Relaxed structures: Hf3SnO8

Hydrostatic pressure was applied to Hf3SnO8. The atoms and the lattice relaxed at each pressure.

Hf3SnO8 (P-4m2), unstable to distortion according to a learned potential, relaxed in r2SCAN (VASP):
{"group": "P-4m2", "cell": {"a": 3.562, "c": 10.498}, "sites": [["Hf", "1d", 0, 0, 0.5], ["Hf", "2f", 0.5, 0.5, 0.2524], ["O", "2g", 0, 0.5, 0.096], ["O", "2g", 0, 0.5, 0.3468], ["O", "2g", 0, 0.5, 0.5949], ["O", "2g", 0, 0.5, 0.8415], ["Sn", "1a", 0, 0, 0]]}

Hf3SnO8 (P-4m2), at 2 GPa, relaxed in r2SCAN (VASP):
{"group": "P-4m2", "cell": {"a": 3.553, "c": 10.44}, "sites": [["Hf", "1d", 0, 0, 0.5], ["Hf", "2f", 0.5, 0.5, 0.2524], ["O", "2g", 0, 0.5, 0.0969], ["O", "2g", 0, 0.5, 0.3478], ["O", "2g", 0, 0.5, 0.5959], ["O", "2g", 0, 0.5, 0.8426], ["Sn", "1a", 0, 0, 0]]}

Hf3SnO8 (P-4m2), at 2 GPa, relaxed in PBEsol (VASP):
{"group": "P-4m2", "cell": {"a": 3.547, "c": 10.377}, "sites": [["Hf", "1d", 0, 0, 0.5], ["Hf", "2f", 0.5, 0.5, 0.2528], ["O", "2g", 0, 0.5, 0.0996], ["O", "2g", 0, 0.5, 0.3501], ["O", "2g", 0, 0.5, 0.5977], ["O", "2g", 0, 0.5, 0.844], ["Sn", "1a", 0, 0, 0]]}

Hf3SnO8 (P-4m2), at 4 GPa, relaxed in r2SCAN (VASP):
{"group": "P-4m2", "cell": {"a": 3.544, "c": 10.39}, "sites": [["Hf", "1d", 0, 0, 0.5], ["Hf", "2f", 0.5, 0.5, 0.2523], ["O", "2g", 0, 0.5, 0.0976], ["O", "2g", 0, 0.5, 0.3486], ["O", "2g", 0, 0.5, 0.5968], ["O", "2g", 0, 0.5, 0.8437], ["Sn", "1a", 0, 0, 0]]}

Hf3SnO8 (P-4m2), at 4 GPa, relaxed in PBEsol (VASP):
{"group": "P-4m2", "cell": {"a": 3.539, "c": 10.327}, "sites": [["Hf", "1d", 0, 0, 0.5], ["Hf", "2f", 0.5, 0.5, 0.2527], ["O", "2g", 0, 0.5, 0.1004], ["O", "2g", 0, 0.5, 0.3509], ["O", "2g", 0, 0.5, 0.5987], ["O", "2g", 0, 0.5, 0.845], ["Sn", "1a", 0, 0, 0]]}

Hf3SnO8 (P-4m2), at 6 GPa, relaxed in r2SCAN (VASP):
{"group": "P-4m2", "cell": {"a": 3.536, "c": 10.341}, "sites": [["Hf", "1d", 0, 0, 0.5], ["Hf", "2f", 0.5, 0.5, 0.2522], ["O", "2g", 0, 0.5, 0.0984], ["O", "2g", 0, 0.5, 0.3494], ["O", "2g", 0, 0.5, 0.5977], ["O", "2g", 0, 0.5, 0.8446], ["Sn", "1a", 0, 0, 0]]}

Hf3SnO8 (P-4m2), at 6 GPa, relaxed in PBEsol (VASP):
{"group": "P-4m2", "cell": {"a": 3.53, "c": 10.281}, "sites": [["Hf", "1d", 0, 0, 0.5], ["Hf", "2f", 0.5, 0.5, 0.2527], ["O", "2g", 0, 0.5, 0.101], ["O", "2g", 0, 0.5, 0.3517], ["O", "2g", 0, 0.5, 0.5995], ["O", "2g", 0, 0.5, 0.846], ["Sn", "1a", 0, 0, 0]]}
